Relaxed structures: Mn3Ge

In Mn3Ge, one Ge atom in 6 was replaced by Be, W or Ir. All runs used one cell of 24 atoms, in which the atoms and the lattice relaxed.

Mn3Ge (P63/mmc), spin-polarized, relaxed in r2SCAN+rVV10:
{"group": "P6_3/mmc", "cell": {"a": 5.369, "c": 4.348}, "sites": [["Ge", "2c", "1/3", "2/3", 0.25], ["Mn", "6h", 0.1687, 0.3375, 0.75]]}

Be substituting for Ge in Mn3Ge (P63/mmc), 1 in 6, spin-polarized, relaxed in r2SCAN:
{"group": "R32", "cell": {"a": 9.354, "c": 13.067}, "sites": [["Be", "3a", 0, 0, 0], ["Ge", "6c", 0, 0, 0.3332], ["Ge", "9e", 0, 0.334, 0.5], ["Mn", "9d", 0, 0.498, 0], ["Mn", "9e", 0, 0.8349, 0.5], ["Mn", "18f", 0.0006, 0.837, 0.1648], ["Mn", "18f", 0.0037, 0.4994, 0.6663]]}

Be substituting for Ge in Mn3Ge (P63/mmc), 1 in 6, spin-polarized, relaxed in PBEsol:
{"group": "R32", "cell": {"a": 8.723, "c": 12.222}, "sites": [["Be", "3a", 0, 0, 0], ["Ge", "6c", 0, 0, 0.3334], ["Ge", "9e", 0, 0.3345, 0.5], ["Mn", "9d", 0, 0.5069, 0], ["Mn", "9e", 0, 0.8257, 0.5], ["Mn", "18f", 0.0005, 0.8339, 0.162], ["Mn", "18f", 0.0057, 0.509, 0.6658]]}

Be substituting for Ge in Mn3Ge (P63/mmc), 1 in 6, spin-polarized, relaxed in r2SCAN+rVV10:
{"group": "R32", "cell": {"a": 9.288, "c": 12.995}, "sites": [["Be", "3b", 0, 0, 0.5], ["Ge", "6c", 0, 0, 0.1669], ["Ge", "9d", 0, 0.334, 0], ["Mn", "9d", 0, 0.835, 0], ["Mn", "9e", 0, 0.4982, 0.5], ["Mn", "18f", 0.0005, 0.8368, 0.6649], ["Mn", "18f", 0.0037, 0.4995, 0.1664]]}

W substituting for Ge in Mn3Ge (P63/mmc), 1 in 6, spin-polarized, relaxed in PBEsol (doubtful):
{"group": "R32", "cell": {"a": 8.82, "c": 12.404}, "sites": [["Ge", "6c", 0, 0, 0.1674], ["Ge", "9d", 0, 0.3359, 0], ["Mn", "9d", 0, 0.8308, 0], ["Mn", "9e", 0, 0.5009, 0.5], ["Mn", "18f", 0.0015, 0.8292, 0.6677], ["Mn", "18f", 0.0037, 0.507, 0.8323], ["W", "3b", 0, 0, 0.5]]}

W substituting for Ge in Mn3Ge (P63/mmc), 1 in 6, spin-polarized, relaxed in r2SCAN+rVV10:
{"group": "R32", "cell": {"a": 9.422, "c": 13.193}, "sites": [["Ge", "6c", 0, 0, 0.1659], ["Ge", "9d", 0, 0.3324, 0], ["Mn", "9d", 0, 0.8354, 0], ["Mn", "9e", 0, 0.4957, 0.5], ["Mn", "18f", 0.0036, 0.5003, 0.1683], ["Mn", "18f", 0.004, 0.837, 0.3327], ["W", "3b", 0, 0, 0.5]]}

Ir substituting for Ge in Mn3Ge (P63/mmc), 1 in 6, spin-polarized, relaxed in PBEsol:
{"group": "R32", "cell": {"a": 8.789, "c": 12.228}, "sites": [["Ge", "6c", 0, 0, 0.1684], ["Ge", "9d", 0, 0.3346, 0], ["Ir", "3b", 0, 0, 0.5], ["Mn", "9d", 0, 0.8271, 0], ["Mn", "9e", 0, 0.5054, 0.5], ["Mn", "18f", 0.0006, 0.8274, 0.6643], ["Mn", "18f", 0.0006, 0.5054, 0.8338]]}

Ir substituting for Ge in Mn3Ge (P63/mmc), 1 in 6, spin-polarized, relaxed in r2SCAN+rVV10:
{"group": "R32", "cell": {"a": 9.5, "c": 13.278}, "sites": [["Ge", "6c", 0, 0, 0.1653], ["Ge", "9d", 0, 0.3304, 0], ["Ir", "3b", 0, 0, 0.5], ["Mn", "9d", 0, 0.8359, 0], ["Mn", "9e", 0, 0.4982, 0.5], ["Mn", "18f", 0.0015, 0.4983, 0.1678], ["Mn", "18f", 0.0028, 0.8364, 0.3336]]}
